Relaxed structures: Zr4N3

Films of Zr4N3 with (100) faces were cut to different thicknesses. Each has the bulk's composition, and bare surfaces. The in-plane lattice was held at the bulk's, and all atoms relaxed.

Zr4N3 (I4/mmm), relaxed in PBEsol:
{"group": "I4/mmm", "cell": {"a": 4.544, "c": 9.176}, "sites": [["N", "2a", 0, 0, 0], ["N", "4d", 0, 0.5, 0.25], ["Zr", "4c", 0, 0.5, 0], ["Zr", "4e", 0, 0, 0.2367]]}

Zr4N3 (I4/mmm), relaxed in r2SCAN+D3(BJ):
{"group": "I4/mmm", "cell": {"a": 4.563, "c": 9.213}, "sites": [["N", "2a", 0, 0, 0], ["N", "4d", 0, 0.5, 0.25], ["Zr", "4c", 0, 0.5, 0], ["Zr", "4e", 0, 0, 0.2376]]}

The (100) surface of Zr4N3 (I4/mmm), 4.5 Å film, relaxed in r2SCAN:
14
Lattice="9.2503 0 0 0 4.5791 0 0 0 15.272" pbc="T T F"
N 2.286 0 6.383
N 6.965 0 6.383
N 4.625 2.29 6.43
Zr 0 0 6.529
Zr 4.625 0 6.564
Zr 2.438 2.29 6.605
Zr 6.812 2.29 6.605
Zr 2.187 0 8.667
Zr 7.063 0 8.667
Zr 0 2.29 8.708
Zr 4.625 2.29 8.743
N 0 0 8.842
N 2.34 2.29 8.888
N 6.911 2.29 8.888

The (100) surface of Zr4N3 (I4/mmm), 4.5 Å film, relaxed in PBEsol:
14
Lattice="9.1755 0 0 0 4.5439 0 0 0 15.272" pbc="T T F"
N 2.265 0 6.397
N 6.911 0 6.397
N 4.588 2.272 6.446
Zr 0 0 6.546
Zr 4.588 0 6.563
Zr 2.42 2.272 6.613
Zr 6.755 2.272 6.613
Zr 2.168 0 8.659
Zr 7.008 0 8.659
Zr 0 2.272 8.709
Zr 4.588 2.272 8.726
N 0 0 8.826
N 2.323 2.272 8.875
N 6.852 2.272 8.875

The (100) surface of Zr4N3 (I4/mmm), 4.5 Å film, relaxed in r2SCAN+D3(BJ):
14
Lattice="9.2137 0 0 0 4.5626 0 0 0 15.272" pbc="T T F"
N 2.275 0 6.379
N 6.939 0 6.379
N 4.607 2.281 6.426
Zr 0 0 6.531
Zr 4.607 0 6.558
Zr 2.423 2.281 6.603
Zr 6.791 2.281 6.603
Zr 2.184 0 8.669
Zr 7.03 0 8.669
Zr 0 2.281 8.713
Zr 4.607 2.281 8.741
N 0 0 8.846
N 2.332 2.281 8.893
N 6.882 2.281 8.893

The (100) surface of Zr4N3 (I4/mmm), 6.8 Å film, relaxed in r2SCAN:
21
Lattice="9.2503 0 0 0 4.5791 0 0 0 17.5439" pbc="T T F"
N 4.625 2.29 6.342
N 2.31 0 6.383
N 6.94 0 6.383
Zr 4.625 0 6.461
Zr 0 0 6.626
Zr 2.454 2.29 6.629
Zr 6.797 2.29 6.629
N 0 0 8.772
Zr 2.312 0 8.772
Zr 6.938 0 8.772
Zr 0 2.29 8.772
N 2.328 2.29 8.772
Zr 4.625 2.29 8.772
N 6.922 2.29 8.772
Zr 0 0 10.918
Zr 2.454 2.29 10.915
Zr 6.797 2.29 10.915
Zr 4.625 0 11.083
N 2.31 0 11.161
N 6.94 0 11.161
N 4.625 2.29 11.202

The (100) surface of Zr4N3 (I4/mmm), 6.8 Å film, relaxed in PBEsol:
21
Lattice="9.1755 0 0 0 4.5439 0 0 0 17.5439" pbc="T T F"
N 2.288 0 6.401
N 6.888 0 6.401
N 4.588 2.272 6.38
Zr 4.588 0 6.496
Zr 0 0 6.632
Zr 2.435 2.272 6.64
Zr 6.741 2.272 6.64
N 0 0 8.772
Zr 2.263 0 8.772
Zr 6.912 0 8.772
Zr 0 2.272 8.772
N 2.31 2.272 8.772
Zr 4.588 2.272 8.772
N 6.865 2.272 8.772
Zr 0 0 10.912
Zr 2.435 2.272 10.904
Zr 6.741 2.272 10.904
Zr 4.588 0 11.048
N 2.288 0 11.143
N 6.888 0 11.143
N 4.588 2.272 11.164

The (100) surface of Zr4N3 (I4/mmm), 6.8 Å film, relaxed in r2SCAN+D3(BJ):
21
Lattice="9.2137 0 0 0 4.5626 0 0 0 17.5439" pbc="T T F"
N 4.607 2.281 6.342
N 2.298 0 6.382
N 6.915 0 6.382
Zr 4.607 0 6.462
Zr 0 0 6.62
Zr 2.438 2.281 6.626
Zr 6.776 2.281 6.626
N 0 0 8.772
Zr 2.304 0 8.772
Zr 6.909 0 8.772
Zr 0 2.281 8.772
N 2.317 2.281 8.772
Zr 4.607 2.281 8.772
N 6.896 2.281 8.772
Zr 0 0 10.924
Zr 2.438 2.281 10.918
Zr 6.776 2.281 10.918
Zr 4.607 0 11.082
N 2.298 0 11.162
N 6.915 0 11.162
N 4.607 2.281 11.202

The (100) surface of Zr4N3 (I4/mmm), 9.1 Å film, relaxed in r2SCAN:
28
Lattice="9.2503 0 0 0 4.5791 0 0 0 19.8159" pbc="T T F"
N 2.306 0 6.395
N 6.944 0 6.395
N 4.625 2.29 6.423
Zr 0 0 6.531
Zr 4.625 0 6.545
Zr 2.456 2.29 6.602
Zr 6.794 2.29 6.602
N 0 0 8.717
Zr 0 2.29 8.701
Zr 2.227 0 8.779
Zr 7.023 0 8.779
N 2.321 2.29 8.766
Zr 4.625 2.29 8.809
N 6.929 2.29 8.766
Zr 0 0 11.007
N 2.304 0 11.049
N 6.947 0 11.049
Zr 2.398 2.29 11.036
Zr 6.852 2.29 11.036
Zr 4.625 0 11.115
N 4.625 2.29 11.098
Zr 2.169 0 13.214
Zr 7.081 0 13.214
Zr 0 2.29 13.271
Zr 4.625 2.29 13.285
N 0 0 13.393
N 2.319 2.29 13.421
N 6.931 2.29 13.421

The (100) surface of Zr4N3 (I4/mmm), 9.1 Å film, relaxed in PBEsol:
28
Lattice="9.1755 0 0 0 4.5439 0 0 0 19.8159" pbc="T T F"
N 2.286 0 6.42
N 6.89 0 6.42
N 4.588 2.272 6.458
Zr 0 0 6.56
Zr 4.588 0 6.566
Zr 2.438 2.272 6.626
Zr 6.738 2.272 6.626
N 0 0 8.727
Zr 0 2.272 8.716
Zr 2.198 0 8.789
Zr 6.978 0 8.789
N 2.305 2.272 8.774
Zr 4.588 2.272 8.816
N 6.87 2.272 8.774
Zr 0 0 11
N 2.283 0 11.042
N 6.893 0 11.042
Zr 2.39 2.272 11.027
Zr 6.786 2.272 11.027
Zr 4.588 0 11.1
N 4.588 2.272 11.089
Zr 2.15 0 13.19
Zr 7.026 0 13.19
Zr 0 2.272 13.25
Zr 4.588 2.272 13.256
N 0 0 13.358
N 2.302 2.272 13.396
N 6.874 2.272 13.396

The (100) surface of Zr4N3 (I4/mmm), 9.1 Å film, relaxed in r2SCAN+D3(BJ):
28
Lattice="9.2137 0 0 0 4.5626 0 0 0 19.8159" pbc="T T F"
N 2.293 0 6.393
N 6.92 0 6.393
N 4.607 2.281 6.417
Zr 0 0 6.53
Zr 4.607 0 6.539
Zr 2.44 2.281 6.598
Zr 6.774 2.281 6.598
N 0 0 8.722
Zr 0 2.281 8.705
Zr 2.221 0 8.78
Zr 6.993 0 8.78
N 2.313 2.281 8.768
Zr 4.607 2.281 8.804
N 6.901 2.281 8.768
Zr 0 0 11.012
N 2.294 0 11.048
N 6.92 0 11.048
Zr 2.386 2.281 11.036
Zr 6.828 2.281 11.036
Zr 4.607 0 11.111
N 4.607 2.281 11.093
Zr 2.167 0 13.218
Zr 7.046 0 13.218
Zr 0 2.281 13.276
Zr 4.607 2.281 13.285
N 0 0 13.399
N 2.314 2.281 13.423
N 6.9 2.281 13.423

The (100) surface of Zr4N3 (I4/mmm), 11.4 Å film, relaxed in r2SCAN:
35
Lattice="9.2503 0 0 0 4.5791 0 0 0 22.0879" pbc="T T F"
N 2.294 0 6.394
N 6.956 0 6.394
N 4.625 2.29 6.379
Zr 4.625 0 6.524
Zr 0 0 6.568
Zr 2.451 2.29 6.599
Zr 6.799 2.29 6.599
Zr 0 2.29 8.745
N 0 0 8.771
Zr 2.234 0 8.775
Zr 7.016 0 8.775
N 2.322 2.29 8.773
Zr 4.625 2.29 8.767
N 6.928 2.29 8.773
Zr 0 0 11.044
N 2.305 0 11.044
Zr 4.625 0 11.044
N 6.945 0 11.044
Zr 2.437 2.29 11.044
N 4.625 2.29 11.044
Zr 6.814 2.29 11.044
N 0 0 13.317
Zr 2.234 0 13.312
Zr 7.016 0 13.312
Zr 0 2.29 13.343
N 2.322 2.29 13.314
Zr 4.625 2.29 13.321
N 6.928 2.29 13.314
Zr 0 0 15.52
Zr 2.451 2.29 15.489
Zr 6.799 2.29 15.489
Zr 4.625 0 15.564
N 2.294 0 15.694
N 6.956 0 15.694
N 4.625 2.29 15.709

The (100) surface of Zr4N3 (I4/mmm), 11.4 Å film, relaxed in PBEsol:
35
Lattice="9.1755 0 0 0 4.5439 0 0 0 22.0879" pbc="T T F"
N 2.277 0 6.425
N 6.899 0 6.425
N 4.588 2.272 6.425
Zr 0 0 6.599
Zr 4.588 0 6.555
Zr 2.434 2.272 6.629
Zr 6.741 2.272 6.629
N 0 0 8.78
Zr 2.203 0 8.792
Zr 6.972 0 8.792
Zr 0 2.272 8.764
N 2.306 2.272 8.787
Zr 4.588 2.272 8.784
N 6.87 2.272 8.787
Zr 0 0 11.044
N 2.289 0 11.044
Zr 4.588 0 11.044
N 6.886 0 11.044
Zr 2.42 2.272 11.044
N 4.588 2.272 11.044
Zr 6.756 2.272 11.044
N 0 0 13.308
Zr 2.203 0 13.296
Zr 6.972 0 13.296
Zr 0 2.272 13.324
N 2.306 2.272 13.301
Zr 4.588 2.272 13.303
N 6.87 2.272 13.301
Zr 0 0 15.489
Zr 4.588 0 15.533
Zr 2.434 2.272 15.458
Zr 6.741 2.272 15.458
N 2.277 0 15.663
N 6.899 0 15.663
N 4.588 2.272 15.663

The (100) surface of Zr4N3 (I4/mmm), 11.4 Å film, relaxed in r2SCAN+D3(BJ):
35
Lattice="9.2137 0 0 0 4.5626 0 0 0 22.0879" pbc="T T F"
N 2.283 0 6.396
N 6.931 0 6.396
N 4.607 2.281 6.383
Zr 4.607 0 6.528
Zr 0 0 6.574
Zr 2.436 2.281 6.602
Zr 6.778 2.281 6.602
N 0 0 8.776
Zr 2.23 0 8.78
Zr 6.984 0 8.78
Zr 0 2.281 8.753
N 2.313 2.281 8.778
Zr 4.607 2.281 8.771
N 6.901 2.281 8.778
Zr 0 0 11.044
N 2.294 0 11.044
Zr 4.607 0 11.044
N 6.919 0 11.044
Zr 2.423 2.281 11.044
N 4.607 2.281 11.044
Zr 6.791 2.281 11.044
N 0 0 13.312
Zr 2.23 0 13.308
Zr 6.984 0 13.308
Zr 0 2.281 13.335
N 2.313 2.281 13.31
Zr 4.607 2.281 13.317
N 6.901 2.281 13.31
Zr 0 0 15.514
Zr 2.436 2.281 15.486
Zr 6.778 2.281 15.486
Zr 4.607 0 15.56
N 2.283 0 15.692
N 6.931 0 15.692
N 4.607 2.281 15.705
